Trigonal SrInGa from first principles

This crystal was derived from LaInGa (P3m1) by replacing La by Sr.

How was it computed?
Structure relaxed by PBEsol in our DFT code. Relaxed separately: BEEF-vdW (VASP).

Computing times, on virtual CPUs of a shared AMD EPYC server
Method | k-points | One run
PBEsol (our DFT code) | 10×10×9 | 24 s on 1 CPU
BEEF-vdW (VASP) | 10×10×9 | not given
r2SCAN (GPAW) | 10×10×9 | not given
HSE06 (our DFT code) | 8×8×7 | 36 s on 4 CPUs
One run is the wall time to compute the 3-atom cell from scratch, at fixed geometry with those k-points, plus any analysis of its bands, orbitals and charges, which differs between methods.

A machine-learned potential finds that this structure, once disturbed, distorts and gains at least 32 meV per atom. The Fermi velocity is from interpolated bands, which at times puts it 10 to 20% too low. BEEF-vdW is a GGA with nonlocal correlation for dispersion forces, fitted with surface chemistry in mind. The density of states is a broadened average over interpolated bands, and can be 20% or more from the value at the Fermi level itself.

Where are the atoms?
Trigonal, P3m1 (No. 156), with a = 4.649 Å, c = 4.389 Å
Ga 1c (2/3, 1/3, 0.540)
In 1b (1/3, 2/3, 0.506)
Sr 1a (0, 0, 0.017)

What does the calculation predict?
Property | PBEsol | BEEF-vdW
Formation energy (eV/atom) | −0.441 | −0.402
Volume per atom (Å³) | 27.38 | 30.45
Bulk modulus (GPa) | 27 | n/a
Density of states at E_F (states/eV per atom) | 0.54 | 0.59
Shear modulus (GPa) | 17 | n/a
Debye temperature from elasticity (K) | 193 | n/a
Highest phonon at Γ (cm⁻¹) | 191 | n/a
Mean Fermi velocity (10⁵ m/s) | 5.9 | 4.9

It has no band gap in PBEsol, and the states at the Fermi level are mainly Ga p and In p. r2SCAN-L in the program VASP has no result, as it failed a test of convergence.

What is known of its stability?
At 0 K, PBEsol finds no imaginary vibration at the zone centre. r2SCAN in the program GPAW and the hybrid HSE06 in our DFT code relax the crystal into a higher symmetry, or very nearly so.